Computed properties of ScZnPO (R-3m)

ScZnPO was built from LaZnPO (R-3m) by replacing La by Sc.

How was it computed?
We optimised the atoms and lattice with plane-wave r2SCAN in our DFT code, keeping the symmetry. We then ran the hybrid HSE06 (our DFT code) and Hartree-Fock+SOC (our DFT code) on the result. For comparison we relaxed it with PBEsol (our DFT code).

Computing times, on virtual CPUs of a shared AMD EPYC server
Method | k-points | One run
r2SCAN (our DFT code) | 7×7×7 | 34 s on 1 CPU
PBEsol (our DFT code) | 7×7×7 | 23 s on 1 CPU
SCAN+rVV10 (VASP) | 7×7×7 | not given
Hartree-Fock+SOC (our DFT code) | 4×4×4 | 6 min on 2 CPUs
HSE06 (our DFT code) | 4×4×4 | 33 s on 1 CPU
One run is the wall time to compute the 8-atom cell from scratch, at fixed geometry with those k-points, plus any analysis of its bands, orbitals and charges, which differs between methods.

The formation energy's elemental references include orthorhombic P. Hartree-Fock is exact exchange with no correlation, and so no screening. Hartree-Fock typically makes a semiconductor's gap 5.9 eV too wide.

What does the calculation predict?
Band gap (eV): r2SCAN gives 0.79, HSE06 gives 1.45, PBEsol gives 0.49, Hartree-Fock+SOC gives 7.10
Formation energy (eV/atom): r2SCAN gives −1.919, PBEsol gives −1.772
Volume per atom (Å³): r2SCAN gives 14.66, PBEsol gives 14.33
Bulk modulus (GPa): PBEsol gives 114
Harmonic-mean electron mass (m_e): r2SCAN gives 1.038, PBEsol gives 0.988
Harmonic-mean hole mass (m_e): r2SCAN gives 0.33, PBEsol gives 0.31
Shear modulus (GPa): PBEsol gives 59
Debye temperature from elasticity (K): PBEsol gives 492

In r2SCAN the gap is indirect; the valence edge is mainly P p; the conduction edge is mainly Sc d.

What is known of its stability?
At 0 K, r2SCAN finds no imaginary vibration at the zone centre.

Where are the atoms?
The crystal is trigonal (R-3m). Its primitive cell in fractional coordinates:
a, b, c = 3.743, 3.743, 9.903 Å; α, β, γ = 90°, 100.89°, 120°
O 0.3874 0.1937 0.5811
O 0.6126 0.8063 0.4189
P 0.784 0.392 0.1759
P 0.216 0.608 0.8241
Zn 0.6077 0.3038 0.9115
Zn 0.3923 0.6962 0.0885
Sc 0.2464 0.1232 0.3695
Sc 0.7536 0.8768 0.6305

Sc has 4 O at 2.04 to 2.21 Å.